Crystal record: MgFe4As10 (R3m)

The starting structure is that of Cu4SnP10 (R3m), with Cu replaced by Fe, P replaced by As, and Sn replaced by Mg.

Method
VASP relaxed the atoms and the lattice in PBE, with PBE PAW potentials (Mg, Fe_pv, As), a 520 eV cutoff, Gaussian smearing of 0.1 eV and 4×4×4 k-points along the computed cell's own vectors. The spins are collinear and spin–orbit coupling is left out, so no moment has an orbital part. An atom's moment is the part within a sphere round it, so the atoms' moments needn't add up to the cell's. In a test, such moments on V to Ni lay typically 0.2 to 0.4 μB from measured ordered moments. In a test, a search of spin orders like the one below ended with antiparallel spins for three in four known antiferromagnets, and with parallel ones for seven in eight ferromagnets.

Computing times, on virtual CPUs of a shared server
Method | k-points | Work | Runs | Total CPU time
PBE (VASP) | 4×4×4 | 1 cell of 15 atoms, relaxed | 12 | 2.8 h
A total includes any relaxation, mostly from another method's geometry, and further runs for band edges, spin states, other properties or references, whose cells and meshes can differ.

The PBE formation energy is against the pure elements, each relaxed by the same method, and has no fitted corrections. In a test on known compounds, such values lay typically 0.05 eV per atom from measured enthalpies, and over 0.18 in one case of ten.

Structure
The crystal is trigonal, R3m (No. 160, hexagonal axes), with a = 7.395 Å, c = 19.400 Å. These and the sites are of the conventional cell, and the computed one has 15 atoms.

Element | Site | Position | Spin moment in PBE (μB)
Mg | 3a | 0, 0, 0.5871 | 0.00
Fe | 3a | 0, 0, 0.9970 | −0.45
Fe | 9b | 0.1094, 0.2187, 0.4624 | 2.39
As | 9b | 0.3666, 0.1833, 0.1552 | −0.05
As | 3a | 0, 0, 0.1136 | 0.02
As | 9b | 0.3435, 0.1718, 0.2876 | 0.03
As | 9b | 0.5096, 0.0192, 0.0140 | −0.02

Results
Property | Method and value
Net spin moment of the 15-atom cell | PBE gives 6.67 μB
Formation energy | PBE gives 0.204 eV/atom
Volume | PBE gives 20.42 Å³ per atom

In PBE the state given has antiparallel spins that don't cancel, and no gap or one of under 0.1 eV. Its spins started with sizes of 3 μB on Fe. The crystal was first relaxed from a start with parallel spins, and two other patterns of signs were then tried at that geometry. The lower lay 2 meV per atom of Fe below the first state, so it was relaxed in its turn and is the one given. The first had parallel spins, with a net moment of 7.70 μB for this cell. So small a difference leaves the true order open. The relaxation kept the symmetry of the atoms and their starting spins. Any distortions of under 0.02 Å were then averaged out.

As the formation energy is positive, the crystal is unstable against its elements in this method.